Relaxed structures: BiSbS3

Hydrostatic pressure was applied to BiSbS3. The atoms and the lattice relaxed at each pressure.

BiSbS3 (Immm), unstable to distortion according to a learned potential, relaxed in r2SCAN+D3(BJ) (VASP):
{"group": "Immm", "cell": {"a": 4.379, "b": 5.123, "c": 21.891}, "sites": [["Bi", "4j", 0, 0.5, 0.0842], ["S", "2b", 0, 0.5, 0.5], ["S", "2c", 0, 0, 0.5], ["S", "4i", 0, 0, 0.1391], ["S", "4i", 0, 0, 0.3338], ["Sb", "4j", 0, 0.5, 0.2988]]}

BiSbS3 (Immm), unstable to distortion according to a learned potential, relaxed in rev-vdW-DF2 (VASP) (doubtful: it relaxed to a cell whose proportions differ from the given one's by over 8%):
{"group": "Immm", "cell": {"a": 4.401, "b": 5.29, "c": 20.912}, "sites": [["Bi", "4j", 0, 0.5, 0.0875], ["S", "2b", 0, 0.5, 0.5], ["S", "2c", 0, 0, 0.5], ["S", "4i", 0, 0, 0.136], ["S", "4i", 0, 0, 0.3235], ["Sb", "4j", 0, 0.5, 0.2936]]}

BiSbS3 (Immm), unstable to distortion according to a learned potential, relaxed in LDA (SIESTA) (doubtful: it relaxed to a cell whose proportions differ from the given one's by over 8%):
{"group": "Immm", "cell": {"a": 4.379, "b": 5.299, "c": 20.322}, "sites": [["Bi", "4j", 0, 0.5, 0.0884], ["S", "2b", 0, 0.5, 0.5], ["S", "2c", 0, 0, 0.5], ["S", "4i", 0, 0, 0.1328], ["S", "4i", 0, 0, 0.3193], ["Sb", "4j", 0, 0.5, 0.2925]]}

BiSbS3 (Immm), at 2 GPa, relaxed in r2SCAN+D3(BJ) (VASP):
{"group": "Immm", "cell": {"a": 4.349, "b": 5.117, "c": 21.056}, "sites": [["Bi", "4j", 0, 0.5, 0.0856], ["S", "2b", 0, 0.5, 0.5], ["S", "2c", 0, 0, 0.5], ["S", "4i", 0, 0, 0.1399], ["S", "4i", 0, 0, 0.3287], ["Sb", "4j", 0, 0.5, 0.294]]}

BiSbS3 (Immm), at 2 GPa, relaxed in rev-vdW-DF2 (VASP):
{"group": "Immm", "cell": {"a": 4.386, "b": 5.267, "c": 20.343}, "sites": [["Bi", "4j", 0, 0.5, 0.0878], ["S", "2b", 0, 0.5, 0.5], ["S", "2c", 0, 0, 0.5], ["S", "4i", 0, 0, 0.1348], ["S", "4i", 0, 0, 0.3211], ["Sb", "4j", 0, 0.5, 0.2924]]}

BiSbS3 (Immm), at 2 GPa, relaxed in LDA (SIESTA) (doubtful: it relaxed to a cell whose proportions differ from the given one's by over 8%):
{"group": "Immm", "cell": {"a": 4.364, "b": 5.296, "c": 19.779}, "sites": [["Bi", "4j", 0, 0.5, 0.0889], ["S", "2b", 0, 0.5, 0.5], ["S", "2c", 0, 0, 0.5], ["S", "4i", 0, 0, 0.1296], ["S", "4i", 0, 0, 0.3164], ["Sb", "4j", 0, 0.5, 0.2934]]}

BiSbS3 (Immm), at 4 GPa, relaxed in r2SCAN+D3(BJ) (VASP):
{"group": "Immm", "cell": {"a": 4.331, "b": 5.1, "c": 20.552}, "sites": [["Bi", "4j", 0, 0.5, 0.0861], ["S", "2b", 0, 0.5, 0.5], ["S", "2c", 0, 0, 0.5], ["S", "4i", 0, 0, 0.1397], ["S", "4i", 0, 0, 0.3262], ["Sb", "4j", 0, 0.5, 0.2918]]}

BiSbS3 (Immm), at 4 GPa, relaxed in rev-vdW-DF2 (VASP):
{"group": "Immm", "cell": {"a": 4.373, "b": 5.244, "c": 19.909}, "sites": [["Bi", "4j", 0, 0.5, 0.088], ["S", "2b", 0, 0.5, 0.5], ["S", "2c", 0, 0, 0.5], ["S", "4i", 0, 0, 0.1336], ["S", "4i", 0, 0, 0.3195], ["Sb", "4j", 0, 0.5, 0.2919]]}

BiSbS3 (Immm), at 6 GPa, relaxed in r2SCAN+D3(BJ) (VASP):
{"group": "Immm", "cell": {"a": 4.315, "b": 5.075, "c": 20.194}, "sites": [["Bi", "4j", 0, 0.5, 0.0863], ["S", "2b", 0, 0.5, 0.5], ["S", "2c", 0, 0, 0.5], ["S", "4i", 0, 0, 0.1395], ["S", "4i", 0, 0, 0.325], ["Sb", "4j", 0, 0.5, 0.2904]]}

BiSbS3 (Immm), at 6 GPa, relaxed in rev-vdW-DF2 (VASP):
{"group": "Immm", "cell": {"a": 4.364, "b": 5.223, "c": 19.518}, "sites": [["Bi", "4j", 0, 0.5, 0.0883], ["S", "2b", 0, 0.5, 0.5], ["S", "2c", 0, 0, 0.5], ["S", "4i", 0, 0, 0.1323], ["S", "4i", 0, 0, 0.3182], ["Sb", "4j", 0, 0.5, 0.2919]]}
